Crystal record: FeTe5 (Cmmm)

FeTe5 was modelled from MnTe5 (Cmmm) by replacing Mn by Fe.

Method
VASP relaxed the cell in PBEsol, with PBE PAW potentials (Fe, Te), a 500 eV cutoff, Gaussian smearing of 0.1 eV. A copy was also relaxed with the machine-learned potential SevenNet-0.

Computing times, on virtual CPUs of a shared Intel Xeon server
Method | k-points | One run
PBEsol (VASP) | 10×10×6 | not given
rMS-RPBEl (VASP) | 10×10×6 | not given
r2SCAN (VASP) | 10×10×6 | not given
SevenNet-0 | n/a | under 1 s on 1 CPU
PBEsol+DMFT (w2dynamics) | 10×6×10 | 8.4 min on 8 CPUs
One run is the wall time to compute the 6-atom cell from scratch, at fixed geometry with those k-points, plus any analysis of its bands, orbitals and charges, which differs between methods. DMFT's k-points and times are for primitive cells, which can have fewer atoms, and one run covers its bands and all the iterations of its loop.

A machine-learned potential finds that this structure, once disturbed, distorts and gains at least 20 meV per atom. The anisotropy is the energy with the spins across an axis, as a mean over such directions, less that with them along it. Here that axis is the orthorhombic axis of 14.50 Å. It is the spin-orbit part alone, with no dipolar or shape energy, for a perfectly ordered crystal at 0 K, from the magnetic force theorem on a finer k-mesh than the one listed (in the first method, 17×17×11). In tests on 17 metals, PBEsol gave the measured sign for 16, but came within a factor of two for only 10. A semiconductor whose gap it closes can get the wrong sign, as MnTe did. Bulk FeTe5 was computed with parallel spins. At its relaxed geometry under PBEsol, the lower of two antiparallel starts ends within 15 meV per magnetic atom, so the true order is left open.

Structure
The crystal is orthorhombic (Cmmm). Its primitive cell in POSCAR format:
FeTe5
1.0
1.9295 -7.2495 0
1.9295 7.2495 0
0 0 5.9013
Fe Te
1 5
Direct
0 0 0
0 0 0.5
0.6176 0.3824 0
0.3824 0.6176 0
0.6636 0.3364 0.5
0.3364 0.6636 0.5

Stability
At 0 K, SevenNet-0 finds it unstable, with imaginary vibration at the zone centre (down to 66i cm⁻¹). In PBEsol it is unstable against its elements.

Properties
Property | PBEsol | SevenNet-0
Formation energy (eV/atom) | 0.082 | 0.011
Spin moment per atom (μB) | 0.27 | n/a
Volume per atom (Å³) | 27.52 | 29.35
Magnetocrystalline anisotropy (positive for an easy axis), in meV/atom | 0.308 | n/a

It has no band gap in PBEsol, and the states at the Fermi level are mainly Fe d and Te p. With levels on about a quarter more k-points along each axis than its usual fine mesh, PBEsol gives a magnetocrystalline anisotropy (positive for an easy axis) of 0.278 meV/atom. r2SCAN in the program VASP disagrees on the spin moment per atom, giving 0.55 μB. The hybrid HSE06 in the program VASP has no result, as it failed a test of convergence. Dynamical mean-field theory (PBEsol+DMFT in w2dynamics; U = 6.6 eV and J = 0.82 eV on Fe d; a static U of 2 eV on Te p) describes the paramagnet at 600 K. Such results depend on U and J, and some true Mott insulators stay metals. The paramagnet is a bad metal, in which d electrons of Fe scatter too strongly to form quasiparticles, so it has no mass enhancement. It has unscreened d moments of up to 1.7 μB.